Relaxed structures: W2Re2SSe7

A uniaxial stress strained W2Re2SSe7 along [100]. Positive strain is tensile. Indices refer to the conventional cell of the ordered crystal (Pm). The atoms and the rest of the lattice relaxed, so that the only stress is the imposed one.

W2Re2SSe7 (Pm), relaxed in rVV10:
{"group": "Pm", "cell": {"a": 5.809, "b": 3.288, "c": 13.131, "beta": 90.32}, "sites": [["Re", "1a", 0.3596, 0, 0.252], ["Re", "1b", 0.1414, 0.5, 0.7457], ["S", "1b", 0.8351, 0.5, 0.6231], ["Se", "1a", 0.3375, 0, 0.6225], ["Se", "1a", 0.3413, 0, 0.8684], ["Se", "1a", 0.6615, 0, 0.1141], ["Se", "1a", 0.666, 0, 0.3897], ["Se", "1b", 0.1588, 0.5, 0.1293], ["Se", "1b", 0.1614, 0.5, 0.3742], ["Se", "1b", 0.8384, 0.5, 0.8836], ["W", "1a", 0.6974, 0, 0.7456], ["W", "1b", 0.8016, 0.5, 0.2518]]}

W2Re2SSe7 (Pm), +1.2% uniaxial strain along [100], relaxed in r2SCAN+D3(BJ):
{"group": "Pm", "cell": {"a": 5.788, "b": 3.23, "c": 12.971, "beta": 90.27}, "sites": [["Re", "1a", 0.3589, 0, 0.2519], ["Re", "1b", 0.1418, 0.5, 0.746], ["S", "1b", 0.837, 0.5, 0.6244], ["Se", "1a", 0.3384, 0, 0.6245], ["Se", "1a", 0.3417, 0, 0.8668], ["Se", "1a", 0.6604, 0, 0.1162], ["Se", "1a", 0.6642, 0, 0.3875], ["Se", "1b", 0.1584, 0.5, 0.131], ["Se", "1b", 0.1604, 0.5, 0.3725], ["Se", "1b", 0.8395, 0.5, 0.8817], ["W", "1a", 0.6974, 0, 0.7458], ["W", "1b", 0.802, 0.5, 0.2517]]}

W2Re2SSe7 (Pm), +1.2% uniaxial strain along [100], relaxed in rVV10:
{"group": "Pm", "cell": {"a": 5.879, "b": 3.277, "c": 13.106, "beta": 90.35}, "sites": [["Re", "1a", 0.3593, 0, 0.2521], ["Re", "1b", 0.1416, 0.5, 0.7457], ["S", "1b", 0.8374, 0.5, 0.6229], ["Se", "1a", 0.3397, 0, 0.623], ["Se", "1a", 0.3437, 0, 0.8677], ["Se", "1a", 0.659, 0, 0.1143], ["Se", "1a", 0.6638, 0, 0.3897], ["Se", "1b", 0.1564, 0.5, 0.13], ["Se", "1b", 0.1592, 0.5, 0.3738], ["Se", "1b", 0.8407, 0.5, 0.8835], ["W", "1a", 0.6998, 0, 0.7455], ["W", "1b", 0.7995, 0.5, 0.2518]]}

W2Re2SSe7 (Pm), +2.4% uniaxial strain along [100], relaxed in r2SCAN+D3(BJ):
{"group": "Pm", "cell": {"a": 5.856, "b": 3.219, "c": 12.945, "beta": 90.29}, "sites": [["Re", "1a", 0.3586, 0, 0.252], ["Re", "1b", 0.1415, 0.5, 0.7459], ["S", "1b", 0.8387, 0.5, 0.6243], ["Se", "1a", 0.3399, 0, 0.625], ["Se", "1a", 0.3433, 0, 0.8661], ["Se", "1a", 0.6585, 0, 0.1165], ["Se", "1a", 0.6625, 0, 0.3874], ["Se", "1b", 0.1568, 0.5, 0.1315], ["Se", "1b", 0.159, 0.5, 0.3722], ["Se", "1b", 0.8411, 0.5, 0.8816], ["W", "1a", 0.6989, 0, 0.7457], ["W", "1b", 0.801, 0.5, 0.2518]]}

W2Re2SSe7 (Pm), +2.4% uniaxial strain along [100], relaxed in rVV10:
{"group": "Pm", "cell": {"a": 5.949, "b": 3.267, "c": 13.068, "beta": 90.36}, "sites": [["Re", "1a", 0.3586, 0, 0.2522], ["Re", "1b", 0.141, 0.5, 0.7457], ["S", "1b", 0.8395, 0.5, 0.6225], ["Se", "1a", 0.3418, 0, 0.6236], ["Se", "1a", 0.3459, 0, 0.867], ["Se", "1a", 0.6567, 0, 0.1144], ["Se", "1a", 0.6616, 0, 0.3897], ["Se", "1b", 0.1545, 0.5, 0.1304], ["Se", "1b", 0.1573, 0.5, 0.3736], ["Se", "1b", 0.8428, 0.5, 0.8836], ["W", "1a", 0.7023, 0, 0.7454], ["W", "1b", 0.7982, 0.5, 0.2519]]}

W2Re2SSe7 (Pm), +3.6% uniaxial strain along [100], relaxed in r2SCAN+D3(BJ):
{"group": "Pm", "cell": {"a": 5.925, "b": 3.21, "c": 12.913, "beta": 90.3}, "sites": [["Re", "1a", 0.3578, 0, 0.2521], ["Re", "1b", 0.1412, 0.5, 0.7459], ["S", "1b", 0.8404, 0.5, 0.6241], ["Se", "1a", 0.3414, 0, 0.6255], ["Se", "1a", 0.3449, 0, 0.8655], ["Se", "1a", 0.6567, 0, 0.1168], ["Se", "1a", 0.6607, 0, 0.3872], ["Se", "1b", 0.1554, 0.5, 0.1319], ["Se", "1b", 0.1576, 0.5, 0.372], ["Se", "1b", 0.8427, 0.5, 0.8816], ["W", "1a", 0.7005, 0, 0.7457], ["W", "1b", 0.8005, 0.5, 0.2518]]}

W2Re2SSe7 (Pm), +3.6% uniaxial strain along [100], relaxed in rVV10:
{"group": "Pm", "cell": {"a": 6.019, "b": 3.257, "c": 13.03, "beta": 90.37}, "sites": [["Re", "1a", 0.3576, 0, 0.2522], ["Re", "1b", 0.1408, 0.5, 0.7456], ["S", "1b", 0.8415, 0.5, 0.6222], ["Se", "1a", 0.3436, 0, 0.6241], ["Se", "1a", 0.3477, 0, 0.8664], ["Se", "1a", 0.6546, 0, 0.1147], ["Se", "1a", 0.6595, 0, 0.3895], ["Se", "1b", 0.1529, 0.5, 0.1307], ["Se", "1b", 0.1556, 0.5, 0.3734], ["Se", "1b", 0.8446, 0.5, 0.8837], ["W", "1a", 0.7043, 0, 0.7454], ["W", "1b", 0.7973, 0.5, 0.2519]]}

W2Re2SSe7 (Pm), +3.6% uniaxial strain along [100], other dimensions held, relaxed in r2SCAN+D3(BJ):
{"group": "Pm", "cell": {"a": 5.925, "b": 3.242, "c": 12.987, "beta": 90.25}, "sites": [["Re", "1a", 0.3572, 0, 0.252], ["Re", "1b", 0.1428, 0.5, 0.7459], ["S", "1b", 0.8396, 0.5, 0.6261], ["Se", "1a", 0.3402, 0, 0.6262], ["Se", "1a", 0.3432, 0, 0.8649], ["Se", "1a", 0.6582, 0, 0.1182], ["Se", "1a", 0.6616, 0, 0.3856], ["Se", "1b", 0.1569, 0.5, 0.1326], ["Se", "1b", 0.1587, 0.5, 0.3711], ["Se", "1b", 0.8416, 0.5, 0.8798], ["W", "1a", 0.6982, 0, 0.7458], ["W", "1b", 0.8018, 0.5, 0.2518]]}

W2Re2SSe7 (Pm), +3.6% uniaxial strain along [100], other dimensions held, relaxed in rVV10:
{"group": "Pm", "cell": {"a": 6.019, "b": 3.288, "c": 13.13, "beta": 90.34}, "sites": [["Re", "1a", 0.3588, 0, 0.2521], ["Re", "1b", 0.1417, 0.5, 0.7456], ["S", "1b", 0.8398, 0.5, 0.6245], ["Se", "1a", 0.3414, 0, 0.6248], ["Se", "1a", 0.3452, 0, 0.8657], ["Se", "1a", 0.657, 0, 0.116], ["Se", "1a", 0.6615, 0, 0.3881], ["Se", "1b", 0.1549, 0.5, 0.1318], ["Se", "1b", 0.1575, 0.5, 0.3722], ["Se", "1b", 0.8426, 0.5, 0.8817], ["W", "1a", 0.701, 0, 0.7455], ["W", "1b", 0.7985, 0.5, 0.2519]]}
